Relaxed structures: VNi2Si3

One point defect at a time was put into VNi2Si3: Si vacancy (site 3 of 3); Si-on-V antisite; C interstitial. The perfect cell has 24 atoms. Its lattice was held, and the atoms relaxed.

A neutral Si vacancy (site 3 of 3) in VNi2Si3 (P-4m2), 24-atom cell, spin-polarized, relaxed in PBEsol:
{"group": "I-4m2", "cell": {"a": 7.571, "c": 11.002}, "sites": [["Ni", "8i", 0, 0.2507, 0.3772], ["Ni", "8i", 0, 0.2533, 0.871], ["Si", "2b", 0, 0, 0.5], ["Si", "4f", 0, 0.5, 0.5008], ["Si", "8g", 0.239, 0.239, 0], ["Si", "8h", 0.2482, 0.2518, 0.25], ["V", "2c", 0, 0.5, 0.25], ["V", "2d", 0, 0.5, 0.75], ["V", "4e", 0, 0, 0.2494]]}

A neutral Si-on-V antisite in VNi2Si3 (P-4m2), 24-atom cell, spin-polarized, relaxed in PBEsol:
{"group": "I-4m2", "cell": {"a": 7.571, "c": 11.002}, "sites": [["Ni", "8i", 0, 0.2453, 0.1266], ["Ni", "8i", 0, 0.253, 0.6265], ["Si", "2a", 0, 0, 0], ["Si", "2c", 0, 0.5, 0.25], ["Si", "2d", 0, 0.5, 0.75], ["Si", "4e", 0, 0, 0.2556], ["Si", "8g", 0.2487, 0.2487, 0.5], ["Si", "8h", 0.2489, 0.2511, 0.75], ["V", "2b", 0, 0, 0.5], ["V", "4f", 0, 0.5, 0.0011]]}

A neutral C interstitial in VNi2Si3 (P-4m2), 24-atom cell, relaxed in PBEsol:
25
Lattice="0 7.5708 0 -7.5708 0 0 3.7854 3.7854 5.5012" pbc="T T T"
Ni -3.785 1.893 1.364
Ni 0 1.893 1.351
Ni -3.785 5.678 1.353
Ni 0 5.678 1.598
Si -5.708 1.893 2.68
Si -1.863 1.893 2.68
Si -3.785 3.781 2.695
Si 0 3.757 2.704
Si -3.785 7.575 2.695
Si 0 7.599 2.704
Si -5.654 5.678 2.751
Si -1.917 5.678 2.751
Ni -1.867 3.795 4.037
Ni 1.867 3.795 4.037
Ni -1.867 7.561 4.037
Ni 1.867 7.561 4.037
C -3.785 9.464 5.219
V -3.785 3.775 5.394
V -3.785 7.581 5.394
Si -1.874 9.464 5.427
Si 1.874 9.464 5.427
V 0 3.784 5.455
Si -1.887 5.678 5.451
Si 1.887 5.678 5.451
V 0 7.573 5.455
